Relaxed structures: Sr2Ti2O5

One point defect at a time was put into Sr2Ti2O5: O vacancy (site 1 of 2); Ti vacancy. The perfect cell has 36 atoms. Its lattice was held, and the atoms relaxed.

Sr2Ti2O5 (P4/mmm), relaxed in r2SCAN+rVV10:
{"group": "P4/mmm", "cell": {"a": 3.913, "c": 7.579}, "sites": [["O", "1c", 0.5, 0.5, 0], ["O", "4i", 0, 0.5, 0.2693], ["Sr", "1a", 0, 0, 0], ["Sr", "1b", 0, 0, 0.5], ["Ti", "2h", 0.5, 0.5, 0.2565]]}

A neutral O vacancy (site 1 of 2) in Sr2Ti2O5 (P4/mmm), 36-atom cell, relaxed in r2SCAN:
{"group": "I4/mmm", "cell": {"a": 7.841, "c": 15.252}, "sites": [["O", "2b", 0, 0, 0.5], ["O", "4c", 0, 0.5, 0], ["O", "16n", 0, 0.2479, 0.1316], ["O", "16n", 0, 0.25, 0.3664], ["Sr", "8f", 0.25, 0.25, 0.25], ["Sr", "8h", 0.244, 0.244, 0.5], ["Ti", "4e", 0, 0, 0.1329], ["Ti", "4e", 0, 0, 0.3718], ["Ti", "8g", 0, 0.5, 0.1269]]}

A neutral O vacancy (site 1 of 2) in Sr2Ti2O5 (P4/mmm), 36-atom cell, relaxed in r2SCAN+rVV10:
{"group": "I4/mmm", "cell": {"a": 7.826, "c": 15.159}, "sites": [["O", "2a", 0, 0, 0], ["O", "4c", 0, 0.5, 0], ["O", "16n", 0, 0.2479, 0.3685], ["O", "16n", 0, 0.25, 0.1338], ["Sr", "8f", 0.25, 0.25, 0.25], ["Sr", "8h", 0.244, 0.244, 0], ["Ti", "4e", 0, 0, 0.1287], ["Ti", "4e", 0, 0, 0.3673], ["Ti", "8g", 0, 0.5, 0.1273]]}

A neutral Ti vacancy in Sr2Ti2O5 (P4/mmm), 36-atom cell, relaxed in r2SCAN:
{"group": "I4mm", "cell": {"a": 7.841, "c": 15.252}, "sites": [["O", "2a", 0, 0, 0.2381], ["O", "2a", 0, 0, 0.7501], ["O", "4b", 0, 0.5, 0.2476], ["O", "8d", 0, 0.2468, 0.8853], ["O", "8d", 0, 0.2475, 0.6101], ["O", "8d", 0, 0.2522, 0.1072], ["O", "8d", 0, 0.2669, 0.3894], ["Sr", "8c", 0.2298, 0.2298, 0.2656], ["Sr", "8c", 0.2436, 0.2436, 0.4963], ["Ti", "2a", 0, 0, 0.1199], ["Ti", "2a", 0, 0, 0.6325], ["Ti", "2a", 0, 0, 0.8762], ["Ti", "4b", 0, 0.5, 0.1232], ["Ti", "4b", 0, 0.5, 0.3741]]}

A neutral Ti vacancy in Sr2Ti2O5 (P4/mmm), 36-atom cell, relaxed in PBEsol:
{"group": "I4mm", "cell": {"a": 7.814, "c": 15.063}, "sites": [["O", "2a", 0, 0, 0.2391], ["O", "2a", 0, 0, 0.7505], ["O", "4b", 0, 0.5, 0.2474], ["O", "8d", 0, 0.247, 0.8855], ["O", "8d", 0, 0.248, 0.6102], ["O", "8d", 0, 0.2518, 0.1062], ["O", "8d", 0, 0.266, 0.3898], ["Sr", "8c", 0.2304, 0.2304, 0.2657], ["Sr", "8c", 0.2434, 0.2434, 0.4965], ["Ti", "2a", 0, 0, 0.1202], ["Ti", "2a", 0, 0, 0.6312], ["Ti", "2a", 0, 0, 0.876], ["Ti", "4b", 0, 0.5, 0.1228], ["Ti", "4b", 0, 0.5, 0.3745]]}

A neutral Ti vacancy in Sr2Ti2O5 (P4/mmm), 36-atom cell, relaxed in r2SCAN+rVV10:
{"group": "I4mm", "cell": {"a": 7.826, "c": 15.159}, "sites": [["O", "2a", 0, 0, 0.2384], ["O", "2a", 0, 0, 0.7506], ["O", "4b", 0, 0.5, 0.2476], ["O", "8d", 0, 0.2469, 0.8859], ["O", "8d", 0, 0.2475, 0.6104], ["O", "8d", 0, 0.2521, 0.1072], ["O", "8d", 0, 0.2661, 0.389], ["Sr", "8c", 0.2302, 0.2302, 0.2648], ["Sr", "8c", 0.2432, 0.2432, 0.4961], ["Ti", "2a", 0, 0, 0.1198], ["Ti", "2a", 0, 0, 0.6323], ["Ti", "2a", 0, 0, 0.8769], ["Ti", "4b", 0, 0.5, 0.1228], ["Ti", "4b", 0, 0.5, 0.3748]]}
